Orthorhombic Ta2Ti3Mo3 from first principles

Ta2Ti3Mo3 was modelled from Ta2W3Mo3 (Pmm2; itself made from W by substitution) by replacing W by Ti.

PBE: plane-wave DFT (VASP), gave the structure
MACE-MPA-0: machine-learned potential, relaxed for itself

Computing times, on virtual CPUs of a shared server
Method | k-points | One run
PBE (VASP) | 11×8×4 | 3.2 min on 4 CPUs
MACE-MPA-0 | n/a | under 1 s on 1 CPU
One run is the wall time to compute the 8-atom cell from scratch, at fixed geometry with those k-points, plus any analysis of its bands, orbitals and charges, which differs between methods.

The density of states is a broadened average over interpolated bands, and can be 20% or more from the value at the Fermi level itself.

data_Ta2Ti3Mo3
_symmetry_space_group_name_H-M 'Pmm2'
_symmetry_Int_Tables_number 25
_cell_length_a 3.194
_cell_length_b 4.646
_cell_length_c 8.973
_cell_angle_alpha 90
_cell_angle_beta 90
_cell_angle_gamma 90
loop_
_atom_site_label
_atom_site_fract_x
_atom_site_fract_y
_atom_site_fract_z
Mo1 0.5 0 0.7513
Mo2 0.5 0 0.247
Mo3 0 0.5 0.249
Ta1 0 0.5 0.7514
Ta2 0.5 0.5 0.4861
Ti1 0 0 0.9942
Ti2 0.5 0.5 0.0177
Ti3 0 0 0.5031

At 0 K, MACE-MPA-0 finds no imaginary vibration in a supercell of 64 atoms.

Formation energy (eV/atom): PBE gives −0.061, MACE-MPA-0 gives −0.065
Volume per atom (Å³): PBE gives 16.64, MACE-MPA-0 gives 16.57
Bulk modulus (GPa): MACE-MPA-0 gives 171
Density of states at E_F (states/eV per atom): PBE gives 1.20

It has no band gap in PBE, and the states at the Fermi level are mainly Ti d and Mo d.